Tetragonal TiCuAl3 from first principles

This crystal was built from AgCuAl3 (I4mm; itself made from Al by substitution) by replacing Ag by Ti.

We optimised the atoms and lattice with plane-wave PBEsol in our DFT code, keeping the symmetry. For comparison we relaxed it with the hybrid HSE06 (our DFT code), r2SCAN (VASP) and mBEEF (VASP).

Computing times, on virtual CPUs of a shared AMD EPYC server
Method | k-points | One run
PBEsol (our DFT code) | 13×13×13 | 69 s on 1 CPU
r2SCAN (VASP) | 13×13×13 | not given
mBEEF (VASP) | 13×13×13 | not given
HSE06 (our DFT code) | 11×11×11 | 85 s on 8 CPUs
PBEsol+DMFT (w2dynamics) | 14×14×14 | not given
One run is the wall time to compute the 5-atom cell from scratch, at fixed geometry with those k-points, plus any analysis of its bands, orbitals and charges, which differs between methods. DMFT's k-points and times are for primitive cells, which can have fewer atoms, and one run covers its bands and all the iterations of its loop.

A machine-learned potential finds that this structure, once disturbed, distorts and gains at least 19 meV per atom. HSE06 tends to make a metal's bands too wide and its moments too large, so a GGA is often nearer to measurement. mBEEF is a meta-GGA that was fitted to molecules, solids and adsorption together. The density of states is a broadened average over interpolated bands, and can be 20% or more from the value at the Fermi level itself. A review of the runs doubts the density of states, as the average over energy may be far from the value at the Fermi level itself, and can even change the other way.

{"space_group": "I4mm (No. 107)", "abc_angstrom": [2.901, 2.901, 17.492], "angles": [90, 90, 90], "sites": [["Al", "2a", 0, 0, 0.0025], ["Al", "2a", 0, 0, 0.6125], ["Al", "2a", 0, 0, 0.7888], ["Cu", "2a", 0, 0, 0.1996], ["Ti", "2a", 0, 0, 0.3967]]}

At 0 K, PBEsol finds no imaginary vibration at the zone centre.

Property | PBEsol | HSE06 | r2SCAN | mBEEF
Formation energy (eV/atom) | −0.214 | −0.222 | −0.233 | −0.263
Volume per atom (Å³) | 14.72 | 14.98 | 14.77 | 14.74
Bulk modulus (GPa) | 113 | 110 | n/a | n/a
Density of states at E_F (states/eV per atom) | 0.42 | 0.27 | 0.32 | 0.36
Shear modulus (GPa) | 44 | 48 | n/a | n/a
Debye temperature from elasticity (K) | 434 | 453 | n/a | n/a
Highest phonon at Γ (cm⁻¹) | 314 | 320 | n/a | n/a

It has no band gap in PBEsol. It has none in HSE06 either. The machine-learned potential MACE-MPA-0 has no result, as it relaxes the crystal to another structure. The force field EAM has no result, as it relaxes the crystal to another structure. Dynamical mean-field theory (PBEsol+DMFT in w2dynamics; U = 3.7 eV and J = 0.57 eV on Ti d) describes the paramagnet at 600 K. Such results depend on U and J. The paramagnet is a Fermi liquid. It has a mass enhancement of 1.1 and no large unscreened d moment.